Relaxed structures: Cu2GaAlSe4

Shear strain was applied to Cu2GaAlSe4 between [110] and [001]. The strain is the decrease of the right angle between them, in hundredths of a radian. Only the atoms relaxed in the strained cells.

Cu2GaAlSe4 (I-4), relaxed in HSE06:
{"group": "I-4", "cell": {"a": 5.644, "c": 11.075}, "sites": [["Al", "2c", 0, 0.5, 0.25], ["Cu", "2a", 0, 0, 0], ["Cu", "2d", 0, 0.5, 0.75], ["Ga", "2b", 0, 0, 0.5], ["Se", "8g", 0.246, 0.7484, 0.3741]]}

Cu2GaAlSe4 (I-4), relaxed in r2SCAN+D3(BJ):
{"group": "I-4", "cell": {"a": 5.571, "c": 11.009}, "sites": [["Al", "2c", 0, 0.5, 0.25], ["Cu", "2a", 0, 0, 0], ["Cu", "2d", 0, 0.5, 0.75], ["Ga", "2b", 0, 0, 0.5], ["Se", "8g", 0.2484, 0.2488, 0.1259]]}

Cu2GaAlSe4 (I-4), +1.8% shear strain between [110] and [001], relaxed in HSE06:
8
Lattice="0.0504 5.5376 -3.9915 0.0504 5.5376 3.9915 3.9411 -5.5021 0" pbc="T T T"
Al 2.025 2.786 -2.001
Se 0.05 4.148 -1.986
Cu 0.017 0 -0.002
Se 2.009 1.418 -0.022
Ga 0.054 5.537 0.004
Se 2.04 6.944 0.022
Se 3.946 -1.364 1.986
Cu 2.035 2.787 2

Cu2GaAlSe4 (I-4), +1.8% shear strain between [110] and [001], relaxed in PBEsol:
8
Lattice="0.0497 5.5241 -3.934 0.0497 5.5241 3.934 3.8843 -5.4887 0" pbc="T T T"
Se 3.895 -1.352 -1.994
Al 1.997 2.779 -1.972
Cu 0.017 0.001 0.001
Se 1.943 1.412 0.015
Ga 0.055 5.524 0.003
Se 2.047 6.928 -0.017
Cu 2.005 2.78 1.968
Se 0.043 4.132 1.996

Cu2GaAlSe4 (I-4), +1.8% shear strain between [110] and [001], relaxed in r2SCAN:
8
Lattice="0.0501 5.5341 -3.9618 0.0501 5.5341 3.9618 3.9117 -5.4987 0" pbc="T T T"
Se 3.942 -1.355 -1.989
Al 2.01 2.784 -1.986
Cu 0.017 0.001 0
Se 1.976 1.416 -0.005
Ga 0.055 5.533 0.004
Se 2.044 6.941 0.003
Se 3.934 -1.361 1.991
Cu 2.019 2.785 1.983

Cu2GaAlSe4 (I-4), +1.8% shear strain between [110] and [001], relaxed in r2SCAN+D3(BJ):
8
Lattice="0.0498 5.5051 -3.9393 0.0498 5.5051 3.9393 3.8895 -5.4699 0" pbc="T T T"
Se 3.917 -1.348 -1.98
Al 1.998 2.77 -1.975
Cu 0.019 0.001 0
Se 1.963 1.409 -0.003
Ga 0.055 5.504 0.004
Se 2.034 6.904 0.001
Se 3.913 -1.354 1.982
Cu 2.008 2.77 1.972

Cu2GaAlSe4 (I-4), +3.6% shear strain between [110] and [001], relaxed in HSE06:
8
Lattice="0.1009 5.5376 -3.9915 0.1009 5.5376 3.9915 3.8906 -5.4666 0" pbc="T T T"
Al 2.053 2.803 -2.006
Se 0.078 4.152 -1.986
Cu 0.034 0.002 -0.004
Se 2.013 1.442 -0.023
Ga 0.109 5.536 0.008
Se 2.094 6.956 0.021
Se 3.922 -1.332 1.987
Cu 2.075 2.806 2.003

Cu2GaAlSe4 (I-4), +3.6% shear strain between [110] and [001], relaxed in PBEsol:
8
Lattice="0.0994 5.5241 -3.934 0.0994 5.5241 3.934 3.8346 -5.4533 0" pbc="T T T"
Se 3.873 -1.314 -1.993
Al 2.026 2.796 -1.977
Cu 0.033 0.002 0.002
Se 1.947 1.433 0.014
Ga 0.109 5.522 0.007
Se 2.099 6.942 -0.019
Se 3.903 -1.324 1.998
Cu 2.045 2.799 1.969

Cu2GaAlSe4 (I-4), +3.6% shear strain between [110] and [001], relaxed in r2SCAN:
8
Lattice="0.1001 5.5341 -3.9618 0.1001 5.5341 3.9618 3.8617 -5.4632 0" pbc="T T T"
Se 3.921 -1.315 -1.99
Al 2.039 2.801 -1.991
Cu 0.033 0.002 -0.003
Se 1.979 1.438 -0.004
Ga 0.108 5.532 0.008
Se 2.096 6.954 0.002
Se 3.911 -1.33 1.992
Cu 2.061 2.804 1.986

Cu2GaAlSe4 (I-4), +3.6% shear strain between [110] and [001], relaxed in r2SCAN+D3(BJ):
8
Lattice="0.0996 5.5051 -3.9393 0.0996 5.5051 3.9393 3.8397 -5.4346 0" pbc="T T T"
Se 3.895 -1.309 -1.98
Al 2.028 2.786 -1.98
Cu 0.035 0.002 -0.001
Se 1.966 1.431 -0.003
Ga 0.109 5.503 0.008
Se 2.086 6.917 -0.001
Se 3.889 -1.322 1.983
Cu 2.048 2.79 1.974

Cu2GaAlSe4 (I-4), +5.4% shear strain between [110] and [001], relaxed in HSE06:
8
Lattice="0.1513 5.5376 -3.9915 0.1513 5.5376 3.9915 3.8402 -5.4311 0" pbc="T T T"
Se 3.946 -1.274 -1.987
Al 2.082 2.818 -2.011
Cu 0.051 0.004 -0.007
Se 2.018 1.466 -0.022
Ga 0.163 5.533 0.012
Se 2.146 6.968 0.02
Se 3.899 -1.302 1.988
Cu 2.115 2.825 2.007

Cu2GaAlSe4 (I-4), +5.4% shear strain between [110] and [001], relaxed in PBEsol:
8
Lattice="0.1492 5.5241 -3.934 0.1492 5.5241 3.934 3.7849 -5.4179 0" pbc="T T T"
Se 3.851 -1.277 -1.993
Al 2.056 2.811 -1.982
Cu 0.049 0.005 0.003
Se 1.951 1.455 0.014
Ga 0.163 5.519 0.01
Se 2.151 6.955 -0.022
Se 3.879 -1.291 2
Cu 2.083 2.819 1.969

Cu2GaAlSe4 (I-4), +5.4% shear strain between [110] and [001], relaxed in r2SCAN:
8
Lattice="0.1502 5.5341 -3.9618 0.1502 5.5341 3.9618 3.8116 -5.4277 0" pbc="T T T"
Se 3.899 -1.276 -1.99
Al 2.068 2.816 -1.996
Cu 0.05 0.005 -0.003
Se 1.984 1.461 -0.005
Ga 0.163 5.529 0.012
Se 2.149 6.967 0.001
Se 3.886 -1.298 1.994
Cu 2.1 2.824 1.988

Cu2GaAlSe4 (I-4), +5.4% shear strain between [110] and [001], relaxed in r2SCAN+D3(BJ):
8
Lattice="0.1494 5.5051 -3.9393 0.1494 5.5051 3.9393 3.7899 -5.3993 0" pbc="T T T"
Se 3.872 -1.27 -1.98
Al 2.057 2.801 -1.986
Cu 0.052 0.005 -0.001
Se 1.97 1.453 -0.003
Ga 0.163 5.5 0.012
Se 2.138 6.93 -0.003
Se 3.865 -1.29 1.985
Cu 2.088 2.81 1.976
